Crystal record: Ti2HfVO8 (Pm)

Ti2HfVO8 was derived from TiVO4 (Pmn21; itself made from TiO2 by substitution) by replacing 50% of the V by Hf in an ordered pattern.

Method
Structure relaxed by PBE in the program VASP. Also run on that structure: the hybrid HSEsol (VASP) and PBE+U (GPAW; U = 3.25 eV on V 3d).

Computing times, on virtual CPUs of a shared server
Method | k-points | One run
PBE (VASP) | 7×4×3 | not given
PBE+U (GPAW) | 7×4×3 | 5.4 min on 8 CPUs
revTPSS (VASP) | 7×4×3 | not given
HSEsol (VASP) | 4×2×2 | not given
One run is the wall time to compute the 12-atom cell from scratch, at fixed geometry with those k-points, plus any analysis of its bands, orbitals and charges, which differs between methods.

The spins were started parallel, and another order may lie lower.

Structure
The crystal is monoclinic (Pm). Its primitive cell in extended XYZ format, in Å:
12
Lattice="3.8091 0 0 0 6.0634 0.0756 0 0.1138 9.1648" pbc="T T T"
O 0 1.903 0.63
O 1.905 6.027 2.343
O 0 3.053 6.881
O 1.905 1.348 8.325
O 0 4.756 3.999
O 1.905 3.081 2.571
O 0 6.083 6.805
O 1.905 4.473 5.468
Ti 0 1.571 7.829
Ti 1.905 4.606 3.503
Hf 1.905 1.605 1.26
V 0 4.619 5.903

Hf has 5 O at 1.93 to 2.13 Å; Ti has 5 O at 1.76 to 2.02 Å; V has 5 O at 1.72 to 1.96 Å.

Properties
Property | Method and value
Band gap (eV) | PBE gives 0.20, HSEsol gives 2.58, PBE+U gives 2.10
Formation energy (eV/atom) | PBE gives −2.966
Spin moment per atom (μB) | PBE gives 0.08, HSEsol gives 0.08, PBE+U gives 0.08
Volume per atom (Å³) | PBE gives 17.64

The PBE gap is so narrow that the bands may be crossed or inverted. The machine-learned potential SevenNet-l3i5+D3(BJ) has no result, as its cell changes shape by over a third as it relaxes.

Stability
Its PBE energy of mixing from TiVO4 and TiHfO4 in the Pmn21 structure is +6 meV/atom.